Orthorhombic Sc2V3BiO9 from first principles

The starting structure is that of ScMnO3 (P63cm), with Mn replaced by V, and the Sc on one of its sites replaced by Bi.

VASP relaxed the atoms and the lattice in PBE+U, with PBE PAW potentials (O, Sc_sv, V_pv, Bi), a 520 eV cutoff, Gaussian smearing of 0.05 eV, U = 3.25 eV on V d and 5×5×2 k-points along the computed cell's own vectors. r2SCAN was run once at that geometry, with no U, from the same starting spins. The spins are collinear and spin–orbit coupling is left out, so no moment has an orbital part. An atom's moment is the part within a sphere round it, so the atoms' moments needn't add up to the cell's. In a test, such moments on V to Ni lay typically 0.2 to 0.4 μB from measured ordered moments. In a test, a search of spin orders like the one below ended with antiparallel spins for three in four known antiferromagnets, and with parallel ones for seven in eight ferromagnets.

Computing times, on virtual CPUs of a shared server
Method | k-points | Work | Runs | Total CPU time
PBE+U (VASP) | 5×5×2 | 1 cell of 30 atoms, relaxed | 9 | 17 h
r2SCAN (VASP) | 5×5×2 | 1 cell of 30 atoms, fixed geometry | 1 | 2.5 h
A total includes any relaxation, mostly from another method's geometry, and further runs for band edges, spin states, other properties or references, whose cells and meshes can differ.

The relaxed crystal lies within 0.1 Å of the higher symmetry P63cm. In a test of crystals so near a higher symmetry, about one in twenty had stopped over 1 meV per atom short of its minimum. The PBE+U formation energy is against the pure elements, each relaxed by the same method but with no U on V. It includes the fitted corrections of Wang et al. (2021) that the Materials Project uses: −0.687 eV for each O and −1.700 eV for each V. In a test on known compounds, such values lay typically 0.05 eV per atom from measured enthalpies, and over 0.18 in one case of ten. It doesn't show whether the crystal is stable against other compounds.

Net spin moment of the 30-atom cell: PBE+U gives 0.00 μB, r2SCAN gives 0.00 μB
Formation energy: PBE+U gives −2.760 eV/atom
Volume: PBE+U gives 12.42 Å³ per atom

In PBE+U the state given has antiparallel spins that cancel, and a gap at the computed k-points. Its spins started with sizes of 3 μB on V. The crystal was first relaxed from a start with parallel spins, and two other patterns of signs were then tried at that geometry. The lower lay 1 meV per atom of V below the first state, so it was relaxed in its turn and is the one given. The first had parallel spins, with a net moment of 12.00 μB for this cell. So small a difference leaves the true order open. The relaxation kept the symmetry of the atoms and their starting spins. Any distortions of under 0.02 Å were then averaged out. The crystal started in the space group P63cm and ended in Cmc21. That change may belong to this one state at 0 K, and need not be seen in a sample.

The crystal is orthorhombic (Cmc21). Its 30-atom cell in POSCAR format:
Sc2V3BiO9
1.0
5.9695 0.0053 0
-2.9802 5.1619 0
0 0 12.0868
O Sc V Bi
18 4 6 2
Direct
0.3329 0.6662 0.5272
0.6671 0.3338 0.0272
0.3329 0.6667 0.0272
0.6671 0.3333 0.5272
0 0.0014 0.4878
0 0.9986 0.9878
0 0.6085 0.336
0.3921 0.0001 0.8358
0.6079 0.608 0.8358
0.3921 0.392 0.3358
0.6079 0.9999 0.3358
0 0.3915 0.836
0 0.6727 0.6671
0.3269 0.0007 0.1671
0.6731 0.6738 0.1671
0.3269 0.3262 0.6671
0.6731 0.9993 0.6671
0 0.3273 0.1671
0.6664 0.3328 0.7302
0.3336 0.6672 0.2302
0.6664 0.3336 0.2302
0.3336 0.6664 0.7302
0 0.6593 0.4944
0.3412 0.001 0.9945
0.6588 0.6597 0.9945
0.3412 0.3403 0.4945
0.6588 0.999 0.4945
0 0.3407 0.9944
0 0.9994 0.7654
0 0.0006 0.2654

Spin moments in μB, in the same order of atoms:
PBE+U: 0.00 0.00 0.00 0.00 0.01 −0.01 −0.02 −0.02 −0.02 0.02 0.02 0.02 0.00 0.00 0.00 0.00 0.00 0.00 0.00 0.00 0.00 0.00 1.81 1.86 1.86 −1.86 −1.86 −1.81 0.00 0.00
r2SCAN: 0.01 −0.01 −0.01 0.01 0.02 −0.02 −0.02 −0.01 −0.01 0.01 0.01 0.02 0.01 0.01 0.01 −0.01 −0.01 −0.01 0.00 0.00 0.00 0.00 1.68 1.77 1.77 −1.77 −1.77 −1.68 0.00 0.00